Relaxed structures: Ga4AlP4As

Biaxial strain was applied to Ga4AlP4As in the (001) plane. Positive strain is tensile. Indices refer to the conventional cell of the ordered crystal (Imm2). On the tetragonal axes of the simpler crystal in which Al and Ga aren't told apart, (001) is of the type {001}. The atoms and the rest of the lattice relaxed, so that the only stress is the imposed one.

Ga4AlP4As (Imm2), -1.6% biaxial strain in the (001) plane, relaxed in PBEsol (VASP):
{"group": "Imm2", "cell": {"a": 3.819, "b": 3.82, "c": 27.8}, "sites": [["Al", "2b", 0, 0.5, 0.1971], ["As", "2a", 0, 0, 0.7504], ["Ga", "2b", 0, 0.5, 0.4016], ["Ga", "2b", 0, 0.5, 0.5981], ["Ga", "2b", 0, 0.5, 0.8034], ["Ga", "2b", 0, 0.5, 0.9998], ["P", "2a", 0, 0, 0.1475], ["P", "2a", 0, 0, 0.3524], ["P", "2a", 0, 0, 0.549], ["P", "2a", 0, 0, 0.9507]]}

Ga4AlP4As (Imm2), -0.8% biaxial strain in the (001) plane, relaxed in PBEsol (VASP):
{"group": "Imm2", "cell": {"a": 3.85, "b": 3.851, "c": 27.602}, "sites": [["Al", "2a", 0, 0, 0.1971], ["As", "2b", 0, 0.5, 0.7504], ["Ga", "2a", 0, 0, 0.4016], ["Ga", "2a", 0, 0, 0.5981], ["Ga", "2a", 0, 0, 0.8034], ["Ga", "2a", 0, 0, 0.9998], ["P", "2b", 0, 0.5, 0.1475], ["P", "2b", 0, 0.5, 0.3524], ["P", "2b", 0, 0.5, 0.549], ["P", "2b", 0, 0.5, 0.9507]]}

Ga4AlP4As (Imm2), +0.8% biaxial strain in the (001) plane, relaxed in PBEsol (VASP):
{"group": "Imm2", "cell": {"a": 3.912, "b": 3.913, "c": 27.198}, "sites": [["Al", "2a", 0, 0, 0.197], ["As", "2b", 0, 0.5, 0.7503], ["Ga", "2a", 0, 0, 0.4016], ["Ga", "2a", 0, 0, 0.5981], ["Ga", "2a", 0, 0, 0.8033], ["Ga", "2a", 0, 0, 0.9999], ["P", "2b", 0, 0.5, 0.1476], ["P", "2b", 0, 0.5, 0.3525], ["P", "2b", 0, 0.5, 0.549], ["P", "2b", 0, 0.5, 0.9507]]}

Ga4AlP4As (Imm2), +1.6% biaxial strain in the (001) plane, relaxed in PBEsol (VASP):
{"group": "Imm2", "cell": {"a": 3.944, "b": 3.944, "c": 26.993}, "sites": [["Al", "2b", 0, 0.5, 0.197], ["As", "2a", 0, 0, 0.7502], ["Ga", "2b", 0, 0.5, 0.4016], ["Ga", "2b", 0, 0.5, 0.5981], ["Ga", "2b", 0, 0.5, 0.8033], ["Ga", "2b", 0, 0.5, 0.9999], ["P", "2a", 0, 0, 0.1476], ["P", "2a", 0, 0, 0.3525], ["P", "2a", 0, 0, 0.549], ["P", "2a", 0, 0, 0.9508]]}

Ga4AlP4As (Imm2), +1.6% biaxial strain in the (001) plane, other dimensions held, relaxed in PBEsol (VASP):
{"group": "Imm2", "cell": {"a": 3.944, "b": 3.944, "c": 27.401}, "sites": [["Al", "2b", 0, 0.5, 0.1971], ["As", "2a", 0, 0, 0.7503], ["Ga", "2b", 0, 0.5, 0.4016], ["Ga", "2b", 0, 0.5, 0.5981], ["Ga", "2b", 0, 0.5, 0.8033], ["Ga", "2b", 0, 0.5, 0.9999], ["P", "2a", 0, 0, 0.1476], ["P", "2a", 0, 0, 0.3525], ["P", "2a", 0, 0, 0.549], ["P", "2a", 0, 0, 0.9508]]}
